Relaxed structures: Ga3P2As

In Ga3P2As, one As atom in 6 (site 2 of 2) was replaced by S or Se. All runs used one cell of 36 atoms, in which the atoms and the lattice relaxed.

Ga3P2As (Cm), relaxed in r2SCAN+D4:
{"group": "Cm", "cell": {"a": 12.894, "b": 3.889, "c": 11.001, "beta": 115.22}, "sites": [["As", "2a", 0.0002, 0.5, 0.8769], ["As", "2a", 0.1671, 0, 0.7059], ["Ga", "2a", 0.1655, 0.5, 0.3327], ["Ga", "2a", 0.1724, 0.5, 0.8391], ["Ga", "2a", 0.3319, 0, 0.1681], ["Ga", "2a", 0.3348, 0, 0.6596], ["Ga", "2a", 0.4961, 0.5, 0.4931], ["Ga", "2a", 0.4997, 0.5, 0.0075], ["P", "2a", 0.1669, 0, 0.211], ["P", "2a", 0.3327, 0.5, 0.5367], ["P", "2a", 0.334, 0.5, 0.047], ["P", "2a", 0.4989, 0, 0.3724]]}

S substituting for As (site 2 of 2) in Ga3P2As (Cm), 1 in 6, relaxed in r2SCAN:
36
Lattice="-6.4496 -5.8474 0.0027 -6.4496 5.8474 0.0027 4.6948 0 -10.0231" pbc="T T T"
As -2.336 -3.889 -8.779
S -2.326 0 -8.796
As -2.336 3.889 -8.779
Ga 1.709 -1.948 -8.412
Ga -4.741 0 -8.397
Ga 1.709 1.948 -8.412
As -5.263 -1.95 -7.069
As 1.15 0 -7.085
As -5.263 1.95 -7.069
Ga -7.66 -1.94 -6.609
Ga -1.216 0 -6.576
Ga -7.66 1.94 -6.609
P -1.767 -1.955 -5.388
P -8.227 0 -5.384
P -1.767 1.955 -5.388
Ga -4.079 -1.95 -4.927
Ga -10.547 0 -4.936
Ga -4.079 1.95 -4.927
P -4.687 -3.899 -3.729
P -4.687 0 -3.727
P -4.687 3.899 -3.729
Ga -7.021 -3.902 -3.331
Ga -7.03 0 -3.343
Ga -7.021 3.902 -3.331
P -7.624 -1.94 -2.112
P -1.151 0 -2.11
P -7.624 1.94 -2.112
Ga -3.51 -3.89 -1.679
Ga -3.488 0 -1.688
Ga -3.51 3.89 -1.679
P -4.101 -1.932 -0.46
P -10.511 0 -0.461
P -4.101 1.932 -0.46
Ga -6.422 -1.964 -0.097
Ga -12.844 0 -0.071
Ga -6.422 1.964 -0.097

S substituting for As (site 2 of 2) in Ga3P2As (Cm), 1 in 6, relaxed in PBE:
36
Lattice="-6.5461 -5.9172 -0.0006 -6.5461 5.9172 -0.0006 4.7599 0 -10.1416" pbc="T T T"
As -2.376 -3.937 -8.889
S -2.374 0 -8.907
As -2.376 3.937 -8.889
Ga 1.729 -1.971 -8.516
Ga -4.82 0 -8.503
Ga 1.729 1.971 -8.516
As -5.351 -1.976 -7.152
As 1.16 0 -7.165
As -5.351 1.976 -7.152
Ga -1.235 -3.954 -6.689
Ga -1.245 0 -6.663
Ga -1.235 3.954 -6.689
P -1.798 -1.979 -5.447
P -8.352 0 -5.448
P -1.798 1.979 -5.447
Ga -4.139 -1.973 -4.983
Ga -10.701 0 -4.996
Ga -4.139 1.973 -4.983
P -4.761 -3.947 -3.772
P -4.758 0 -3.77
P -4.761 3.947 -3.772
Ga -7.125 -3.949 -3.376
Ga -7.132 0 -3.388
Ga -7.125 3.949 -3.376
P -7.738 -1.965 -2.145
P -1.167 0 -2.139
P -7.738 1.965 -2.145
Ga -3.558 -3.937 -1.702
Ga -3.536 0 -1.712
Ga -3.558 3.937 -1.702
P -4.162 -1.956 -0.471
P -10.674 0 -0.475
P -4.162 1.956 -0.471
Ga -6.515 -1.983 -0.106
Ga -13.034 0 -0.086
Ga -6.515 1.983 -0.106

Se substituting for As (site 2 of 2) in Ga3P2As (Cm), 1 in 6, relaxed in r2SCAN:
36
Lattice="-6.4655 -5.8636 -0.0008 -6.4655 5.8636 -0.0008 4.701 0 -10.039" pbc="T T T"
As -2.35 -3.912 -8.795
Se -2.337 0 -8.805
As -2.35 3.912 -8.795
Ga 1.707 -1.956 -8.429
Ga -4.848 0 -8.403
Ga 1.707 1.956 -8.429
As -5.296 -1.965 -7.076
As 1.172 0 -7.091
As -5.296 1.965 -7.076
Ga -1.227 -3.915 -6.62
Ga -1.227 3.915 -6.62
Ga -1.178 0 -6.521
P -1.78 -1.964 -5.386
P -8.24 0 -5.395
P -1.78 1.964 -5.386
Ga -4.098 -1.954 -4.936
Ga -10.56 0 -4.945
Ga -4.098 1.954 -4.936
P -4.699 -3.91 -3.738
P -4.699 0 -3.737
P -4.699 3.91 -3.738
Ga -7.041 0 -3.354
Ga -7.038 -3.914 -3.342
Ga -7.038 3.914 -3.342
P -7.639 -1.948 -2.133
P -1.162 0 -2.121
P -7.639 1.948 -2.133
Ga -9.976 -1.957 -1.69
Ga -3.5 0 -1.696
Ga -9.976 1.957 -1.69
P -4.094 -1.945 -0.473
P -10.558 0 -0.479
P -4.094 1.945 -0.473
Ga -6.413 -2.032 -0.14
Ga 0.038 0 -0.084
Ga -6.413 2.032 -0.14

Se substituting for As (site 2 of 2) in Ga3P2As (Cm), 1 in 6, relaxed in PBE:
36
Lattice="-6.5675 -5.9347 0.0009 -6.5675 5.9347 0.0009 4.7777 0 -10.1595" pbc="T T T"
As -2.385 -3.962 -8.903
Se -2.378 0 -8.913
As -2.385 3.962 -8.903
Ga 1.735 -1.981 -8.531
Ga -4.92 0 -8.504
Ga 1.735 1.981 -8.531
As -5.386 -1.991 -7.153
As 1.186 0 -7.17
As -5.386 1.991 -7.153
Ga -1.245 -3.959 -6.695
Ga -1.245 3.959 -6.695
Ga -1.204 0 -6.608
P -8.374 0 -5.453
P -1.809 -1.987 -5.444
P -1.809 1.987 -5.444
Ga -4.157 -1.977 -4.986
Ga -10.721 0 -4.996
Ga -4.157 1.977 -4.986
P -4.775 -3.96 -3.776
P -4.774 0 -3.776
P -4.775 3.96 -3.776
Ga -7.146 -3.961 -3.381
Ga -7.145 0 -3.395
Ga -7.146 3.961 -3.381
P -7.756 -1.973 -2.161
P -7.756 1.973 -2.161
P -1.177 0 -2.149
Ga -10.126 -1.981 -1.707
Ga -3.548 0 -1.718
Ga -10.126 1.981 -1.707
P -4.161 -1.971 -0.481
P -10.731 0 -0.484
P -4.161 1.971 -0.481
Ga -6.511 -2.051 -0.142
Ga 0.044 0 -0.093
Ga -6.511 2.051 -0.142

Se substituting for As (site 2 of 2) in Ga3P2As (Cm), 1 in 6, relaxed in r2SCAN+D4:
36
Lattice="-6.4382 -5.8406 -0.0012 -6.4382 5.8406 -0.0012 4.6805 0 -9.9951" pbc="T T T"
As -2.34 -3.897 -8.756
Se -2.327 0 -8.766
As -2.34 3.897 -8.756
Ga 1.699 -1.948 -8.393
Ga -4.825 0 -8.367
Ga 1.699 1.948 -8.393
As 1.166 0 -7.061
As -5.273 -1.958 -7.045
As -5.273 1.958 -7.045
Ga -1.222 -3.9 -6.59
Ga -1.222 3.9 -6.59
Ga -1.175 0 -6.493
P -1.772 -1.958 -5.363
P -8.206 0 -5.372
P -1.772 1.958 -5.363
Ga -4.081 -1.947 -4.914
Ga -10.517 0 -4.924
Ga -4.081 1.947 -4.914
P -4.68 -3.895 -3.722
P -4.68 0 -3.721
P -4.68 3.895 -3.722
Ga -7.009 -3.898 -3.327
Ga -7.012 0 -3.34
Ga -7.009 3.898 -3.327
P -7.608 -1.94 -2.124
P -1.157 0 -2.112
P -7.608 1.94 -2.124
Ga -9.935 -1.95 -1.683
Ga -3.486 0 -1.689
Ga -9.935 1.95 -1.683
P -4.076 -1.937 -0.472
P -10.512 0 -0.479
P -4.076 1.937 -0.472
Ga -6.386 -2.023 -0.139
Ga 0.039 0 -0.084
Ga -6.386 2.023 -0.139
